Relaxed structures: YFeO3

In YFeO3, every Fe atom was replaced by Cr, Mn or Co. Each began in the structure of YFeO3, and the atoms and the lattice relaxed within its symmetry.

YFeO3 (R3c), spin-polarized, relaxed in PBE (VASP):
{"group": "R3c", "cell": {"a": 5.455, "c": 13.907}, "sites": [["Fe", "6a", 0, 0, 0.4983], ["O", "18b", 0.0142, 0.4037, 0.2673], ["Y", "6a", 0, 0, 0.2228]]}

YMnO3 (R3), spin-polarized, not the ground state, unstable to distortion according to a learned potential, relaxed in PBE (VASP):
{"group": "R3", "cell": {"a": 5.447, "c": 13.688}, "sites": [["Mn", "3a", 0, 0, 0.0022], ["Mn", "3a", 0, 0, 0.4943], ["O", "9b", 0.0015, 0.5998, 0.2321], ["O", "9b", 0.0793, 0.3641, 0.0711], ["Y", "3a", 0, 0, 0.2725], ["Y", "3a", 0, 0, 0.7753]]}
